Cu3CoSe4 (P-43m)

The starting structure is a calculated one from the Alexandria database (agm002206018).

Method
Structure relaxed by PBEsol in the program VASP. Also run on that structure: the hybrid HSE06 (VASP).

Computing times, on virtual CPUs of a shared Intel Xeon server
Method | k-points | One run
PBEsol (VASP) | 7×7×7 | not given
r2SCAN (GPAW) | 7×7×7 | 4.1 min on 8 CPUs
TM (VASP) | 7×7×7 | not given
HSE06 (VASP) | 6×6×6 | not given
PBEsol+DMFT (w2dynamics) | 6×6×6 | not given
One run is the wall time to compute the 8-atom cell from scratch, at fixed geometry with those k-points, plus any analysis of its bands, orbitals and charges, which differs between methods. HSE06 (VASP) takes its exact exchange from every second k-point along each axis. DMFT's k-points and times are for primitive cells, which can have fewer atoms, and one run covers its bands and all the iterations of its loop.

The orbital moments come from the runs for the magnetic anisotropy, which add spin-orbit coupling to each method's collinear density on a finer k-mesh than the one listed (in the first method, 8×8×8), with the spins along a cube axis. The element is Co. Such a moment is a mean over its atoms, is positive along an atom's spin, and counts only what lies near the atom, in a way that differs between programs. In tests, PBEsol's were about right for Ni, but 25 to 40% below the measured ones for Fe and Co. HSE06 tends to make a metal's bands too wide and its moments too large, so a GGA is often nearer to measurement. Bulk Cu3CoSe4 was computed with parallel spins. At its relaxed geometry under PBEsol, the lower of two antiparallel starts ends within 15 meV per magnetic atom, so the true order is left open.

Structure
data_Cu3CoSe4
_symmetry_space_group_name_H-M 'P-43m'
_symmetry_Int_Tables_number 215
_cell_length_a 5.441
_cell_length_b 5.441
_cell_length_c 5.441
_cell_angle_alpha 90
_cell_angle_beta 90
_cell_angle_gamma 90
loop_
_atom_site_label
_atom_site_fract_x
_atom_site_fract_y
_atom_site_fract_z
Co1 0.5 0.5 0.5
Cu1 0 0.5 0.5
Se1 0.2514 0.2514 0.2514

Properties
Formation energy (eV/atom): PBEsol gives −0.121
Spin moment per atom (μB): PBEsol gives 0.22, HSE06 gives 0.16
Volume per atom (Å³): PBEsol gives 20.13
Orbital moment of the most magnetic element (μB): PBEsol gives 0.117

It has no band gap in PBEsol, and the states at the Fermi level are mainly Co d, Se p and Cu d. It has none in HSE06 either. In GPAW, PBEsol gives a spin moment per atom of 0.27 μB. r2SCAN in the program GPAW disagrees on the spin moment per atom, giving 0.47 μB. The machine-learned potential MACE-MPA-0 disagrees on the volume per atom, giving 21.86 Å³. r2SCAN-L in the program VASP has no result, as it failed a test of convergence. Dynamical mean-field theory (PBEsol+DMFT in w2dynamics; U = 7.3 eV and J = 0.88 eV on Co d; U = 9.4 eV and J = 0.98 eV on Cu d; a static U of 3 eV on Se p) describes the paramagnet at 600 K. Such results depend on U and J, and some true Mott insulators stay metals. The paramagnet is a Fermi liquid. It has a mass enhancement of 1.4 and no large unscreened d moment.

Stability
At 0 K, the machine-learned potential MACE-MPA-0 finds no imaginary vibration in a supercell of 64 atoms.